Relaxed structures: CaPd

Films of CaPd with (110) faces were cut to different thicknesses. Each has the bulk's composition, and bare surfaces. The in-plane lattice was held at the bulk's, and all atoms relaxed.

CaPd (Pm-3m), relaxed in r2SCAN:
{"group": "Pm-3m", "cell": {"a": 3.506}, "sites": [["Ca", "1a", 0, 0, 0], ["Pd", "1b", 0.5, 0.5, 0.5]]}

CaPd (Pm-3m), relaxed in r2SCAN+D3(BJ)-ATM:
{"group": "Pm-3m", "cell": {"a": 3.485}, "sites": [["Ca", "1a", 0, 0, 0], ["Pd", "1b", 0.5, 0.5, 0.5]]}

The (110) surface of CaPd (Pm-3m), 7.4 Å film, relaxed in r2SCAN:
6
Lattice="3.5055 0 0 0 4.9576 0 0 0 17.9069" pbc="T T F"
Ca 0 2.479 6.411
Pd 1.753 0 6.68
Ca 0 0 8.953
Pd 1.753 2.479 8.953
Pd 1.753 0 11.227
Ca 0 2.479 11.496

The (110) surface of CaPd (Pm-3m), 7.4 Å film, relaxed in PBEsol:
6
Lattice="3.4697 0 0 0 4.9069 0 0 0 17.9069" pbc="T T F"
Ca 0 2.453 6.429
Pd 1.735 0 6.705
Ca 0 0 8.953
Pd 1.735 2.453 8.953
Pd 1.735 0 11.202
Ca 0 2.453 11.478

The (110) surface of CaPd (Pm-3m), 7.4 Å film, relaxed in r2SCAN+D3(BJ)-ATM:
6
Lattice="3.4854 0 0 0 4.9291 0 0 0 17.9069" pbc="T T F"
Ca 0 2.465 6.409
Pd 1.743 0 6.684
Ca 0 0 8.953
Pd 1.743 2.465 8.953
Pd 1.743 0 11.223
Ca 0 2.465 11.498

The (110) surface of CaPd (Pm-3m), 9.8 Å film, relaxed in r2SCAN:
8
Lattice="3.5055 0 0 0 4.9576 0 0 0 20.3604" pbc="T T F"
Ca 0 2.479 6.337
Pd 1.753 0 6.74
Pd 1.753 2.479 8.722
Ca 0 0 9.018
Ca 0 2.479 11.342
Pd 1.753 0 11.639
Pd 1.753 2.479 13.621
Ca 0 0 14.024

The (110) surface of CaPd (Pm-3m), 9.8 Å film, relaxed in PBEsol:
8
Lattice="3.4697 0 0 0 4.9069 0 0 0 20.3604" pbc="T T F"
Ca 0 2.453 6.355
Pd 1.735 0 6.789
Pd 1.735 2.453 8.708
Ca 0 0 9.043
Ca 0 2.453 11.317
Pd 1.735 0 11.653
Pd 1.735 2.453 13.571
Ca 0 0 14.006

The (110) surface of CaPd (Pm-3m), 9.8 Å film, relaxed in r2SCAN+D3(BJ)-ATM:
8
Lattice="3.4854 0 0 0 4.9291 0 0 0 20.3604" pbc="T T F"
Ca 0 2.465 6.343
Pd 1.743 0 6.749
Pd 1.743 2.465 8.736
Ca 0 0 9.027
Ca 0 2.465 11.334
Pd 1.743 0 11.624
Pd 1.743 2.465 13.611
Ca 0 0 14.018

The (110) surface of CaPd (Pm-3m), 12.3 Å film, relaxed in r2SCAN:
10
Lattice="3.5055 0 0 0 4.9576 0 0 0 22.8138" pbc="T T F"
Ca 0 2.479 6.346
Pd 1.753 0 6.7
Pd 1.753 2.479 8.783
Ca 0 0 8.967
Pd 1.753 0 11.407
Ca 0 2.479 11.407
Ca 0 0 13.847
Pd 1.753 2.479 14.031
Pd 1.753 0 16.114
Ca 0 2.479 16.468

The (110) surface of CaPd (Pm-3m), 12.3 Å film, relaxed in PBEsol:
10
Lattice="3.4697 0 0 0 4.9069 0 0 0 22.8138" pbc="T T F"
Ca 0 2.453 6.384
Pd 1.735 0 6.755
Pd 1.735 2.453 8.797
Ca 0 0 8.997
Pd 1.735 0 11.407
Ca 0 2.453 11.407
Ca 0 0 13.817
Pd 1.735 2.453 14.017
Pd 1.735 0 16.059
Ca 0 2.453 16.43

The (110) surface of CaPd (Pm-3m), 12.3 Å film, relaxed in r2SCAN+D3(BJ)-ATM:
10
Lattice="3.4854 0 0 0 4.9291 0 0 0 22.8138" pbc="T T F"
Ca 0 2.465 6.358
Pd 1.743 0 6.716
Pd 1.743 2.465 8.803
Ca 0 0 8.98
Pd 1.743 0 11.407
Ca 0 2.465 11.407
Ca 0 0 13.834
Pd 1.743 2.465 14.011
Pd 1.743 0 16.098
Ca 0 2.465 16.456

The (110) surface of CaPd (Pm-3m), 14.7 Å film, relaxed in r2SCAN:
12
Lattice="3.5055 0 0 0 4.9576 0 0 0 25.2673" pbc="T T F"
Ca 0 2.479 6.3
Pd 1.753 0 6.694
Pd 1.753 2.479 8.706
Ca 0 0 8.969
Ca 0 2.479 11.34
Pd 1.753 0 11.496
Pd 1.753 2.479 13.771
Ca 0 0 13.928
Ca 0 2.479 16.298
Pd 1.753 0 16.561
Pd 1.753 2.479 18.573
Ca 0 0 18.968

The (110) surface of CaPd (Pm-3m), 14.7 Å film, relaxed in PBEsol:
12
Lattice="3.4697 0 0 0 4.9069 0 0 0 25.2673" pbc="T T F"
Ca 0 2.453 6.346
Pd 1.735 0 6.763
Pd 1.735 2.453 8.723
Ca 0 0 9.015
Ca 0 2.453 11.343
Pd 1.735 0 11.524
Pd 1.735 2.453 13.743
Ca 0 0 13.925
Ca 0 2.453 16.253
Pd 1.735 0 16.544
Pd 1.735 2.453 18.504
Ca 0 0 18.921

The (110) surface of CaPd (Pm-3m), 14.7 Å film, relaxed in r2SCAN+D3(BJ)-ATM:
12
Lattice="3.4854 0 0 0 4.9291 0 0 0 25.2673" pbc="T T F"
Ca 0 2.465 6.321
Pd 1.743 0 6.717
Pd 1.743 2.465 8.737
Ca 0 0 8.989
Ca 0 2.465 11.345
Pd 1.743 0 11.499
Pd 1.743 2.465 13.769
Ca 0 0 13.922
Ca 0 2.465 16.278
Pd 1.743 0 16.53
Pd 1.743 2.465 18.55
Ca 0 0 18.947
